Computed properties of Ag3BiTe4 (Pmn21)

The starting structure is a calculated one from the Alexandria database (agm003552785).

Method
r2SCAN: meta-GGA DFT (VASP), gave the structure
HSE06: hybrid DFT (VASP), at the r2SCAN geometry
PBEsol: plane-wave DFT (GPAW), relaxed for itself
PET-MAD-S 1.6: machine-learned potential, relaxed for itself

Computing times, on virtual CPUs of a shared Intel Xeon server
Method | k-points | One run
r2SCAN (VASP) | 4×4×4 | not given
r2SCAN (GPAW) | 4×4×4 | 21 min on 8 CPUs
PBEsol (GPAW) | 4×4×4 | 3.2 min on 8 CPUs
MS-B86bl (VASP) | 4×4×4 | not given
HSE06 (VASP) | 4×4×4 | not given
PET-MAD-S 1.6 | n/a | under 1 s on 1 CPU
One run is the wall time to compute the 16-atom cell from scratch, at fixed geometry with those k-points, plus any analysis of its bands, orbitals and charges, which differs between methods. HSE06 (VASP) takes its exact exchange from every second k-point along each axis.

HSE06 tends to make a metal's bands too wide and its moments too large, so a GGA is often nearer to measurement. The density of states is a broadened average over interpolated bands, and can be 20% or more from the value at the Fermi level itself.

Structure
data_Ag3BiTe4
_symmetry_space_group_name_H-M 'Pmn21'
_symmetry_Int_Tables_number 31
_cell_length_a 9.096
_cell_length_b 7.863
_cell_length_c 7.585
_cell_angle_alpha 90
_cell_angle_beta 90
_cell_angle_gamma 90
loop_
_atom_site_label
_atom_site_fract_x
_atom_site_fract_y
_atom_site_fract_z
Ag1 0 0.8364 0.0003
Ag2 0.2522 0.3297 0.0058
Te1 0 0.818 0.3645
Te2 0 0.1703 0.895
Te3 0.2625 0.3436 0.3692
Bi1 0 0.1664 0.5037

Properties
Property | r2SCAN | HSE06 | PBEsol | PET-MAD-S 1.6
Formation energy (eV/atom) | −0.036 | n/a | 0.038 | −0.043
Volume per atom (Å³) | 33.91 | n/a | 32.44 | 34.30
Density of states within 0.4 eV of E_F (states/eV per atom) | 0.60 | 0.41 | 0.59 | n/a

It has no band gap in r2SCAN, and the states at the Fermi level are mainly Te p and Ag d. It has none in HSE06 either.

Stability
At 0 K, PET-MAD-S 1.6 finds a vibration that is very soft or unstable.